Monoclinic Tm2Pr3Fe2 from first principles

The starting structure is that of Pr5Ir2 (C2/c), with the Pr on one of its sites replaced by Tm, and Ir replaced by Fe.

VASP relaxed the atoms and the lattice in PBE, with PBE PAW potentials (Fe_pv, Pr_3, Tm_3), a 520 eV cutoff, Gaussian smearing of 0.1 eV and 5×5×4 k-points along the computed cell's own vectors. The spins are collinear and spin–orbit coupling is left out, so no moment has an orbital part. An atom's moment is the part within a sphere round it, so the atoms' moments needn't add up to the cell's. In a test, a search of spin orders like the one below ended with antiparallel spins for three in four known antiferromagnets, and with parallel ones for seven in eight ferromagnets.

Computing times, on virtual CPUs of a shared server
Method | k-points | Work | Runs | Total CPU time
PBE (VASP) | 5×5×4 | 1 cell of 14 atoms, relaxed | 8 | 40 h
A total includes any relaxation, mostly from another method's geometry, and further runs for band edges, spin states, other properties or references, whose cells and meshes can differ.

The 4f electrons of Pr are frozen in the core, as in Pr³⁺, so no computed moment includes theirs. By Hund's rules the free ion has 3.2 μB, from spin and orbit together, and a crystal's field can lower that. The 4f electrons of Tm are frozen in the core, as in Tm³⁺, so no computed moment includes theirs. By Hund's rules the free ion has 7 μB, from spin and orbit together, and a crystal's field can lower that. The PBE formation energy is against the pure elements, each relaxed by the same method, and has no fitted corrections. In a test on known compounds, such values lay typically 0.05 eV per atom from measured enthalpies, and over 0.18 in one case of ten.

The crystal is monoclinic, C2/c (No. 15), with a = 16.003 Å, b = 6.424 Å, c = 7.137 Å, β = 95.4°. These and the sites are of the conventional cell, and the computed one has 14 atoms.

Element | Site | Position | Spin moment in PBE, without the 4f electrons of Pr and Tm (μB)
Fe | 8f | 0.1081, 0.2714, 0.0733 | 0.00
Pr | 8f | 0.2844, 0.0653, 0.1787 | 0.00
Pr | 4e | 0, 0.5759, 1/4 | 0.00
Tm | 8f | 0.0892, 0.0991, 0.4054 | 0.00

Net spin moment of the 14-atom cell, without the 4f electrons of Pr and Tm: PBE gives 0.00 μB
Formation energy: PBE gives 0.094 eV/atom
Volume: PBE gives 26.08 Å³ per atom

In PBE the state given has no atom with a moment of 0.1 μB or more, and no gap or one of under 0.1 eV. Its spins started with sizes of 3 μB on Fe. The crystal was first relaxed from a start with parallel spins, and two other patterns of signs were then tried at that geometry. The first state is the one given. The nearest other had antiparallel spins that cancel, and lay within 1 meV per atom of Fe of it, above or below. So small a difference leaves the true order open. The relaxation kept the symmetry of the atoms and their starting spins. Any distortions of under 0.02 Å were then averaged out.

As the formation energy is positive, the crystal is unstable against its elements in this method.